Crystal record: YbGeAsCl (R3m)

The starting structure is that of YbTe (Fm-3m), with Te replaced by equal parts of As and Cl and half of the Yb replaced by Ge in one ordered arrangement.

How was it computed?
The geometry is from rev-vdW-DF2 (VASP, 500 eV cutoff) under symmetry constraints. Single-point runs followed with r2SCAN+rVV10 (VASP).

Computing times, on virtual CPUs of a shared server
Method | k-points | One run
rev-vdW-DF2 (VASP) | 9×9×9 | 2.8 min on 1 CPU
r2SCAN+rVV10 (VASP) | 9×9×9 | 12 min on 1 CPU
One run is the wall time to compute the 4-atom cell from scratch, at fixed geometry with those k-points, plus any analysis of its bands, orbitals and charges, which differs between methods.

A machine-learned potential finds that this structure, once disturbed, distorts and gains at least 78 meV per atom. rev-vdW-DF2: The 4f electrons are frozen in the core as in Yb2+, so there are no 4f levels or moments. r2SCAN+rVV10: The 4f electrons are frozen in the core as in Yb2+, so there are no 4f levels or moments. rev-vdW-DF2 (VASP): With the Yb_2 pseudopotential, volumes can be far from those in all-electron runs with the same functional: YbO's is 5% smaller and YbF2's over 10% smaller, while YbS's is 4% larger.

Where are the atoms?
data_YbGeAsCl
_symmetry_space_group_name_H-M 'R3m'
_symmetry_Int_Tables_number 160
_cell_length_a 3.928
_cell_length_b 3.928
_cell_length_c 22.666
_cell_angle_alpha 90
_cell_angle_beta 90
_cell_angle_gamma 120
loop_
_atom_site_label
_atom_site_fract_x
_atom_site_fract_y
_atom_site_fract_z
Cl1 0 0 0.4791
Ge1 0 0 0.2744
As1 0 0 0.9988
Yb1 0 0 0.7476

Yb has 3 As at 2.93 and 3 Cl at 2.70 Å; Ge has 3 As at 2.62 Å.

What does the calculation predict?
Property | rev-vdW-DF2 | r2SCAN+rVV10
Band gap (eV) | 1.06 | 1.32
Formation energy (eV/atom) | −1.245 | n/a
Volume per atom (Å³) | 25.24 | n/a
Harmonic-mean electron mass (m_e) | 0.181 | n/a

In rev-vdW-DF2 the gap is nearly direct; the conduction edge is mainly Ge p and As s.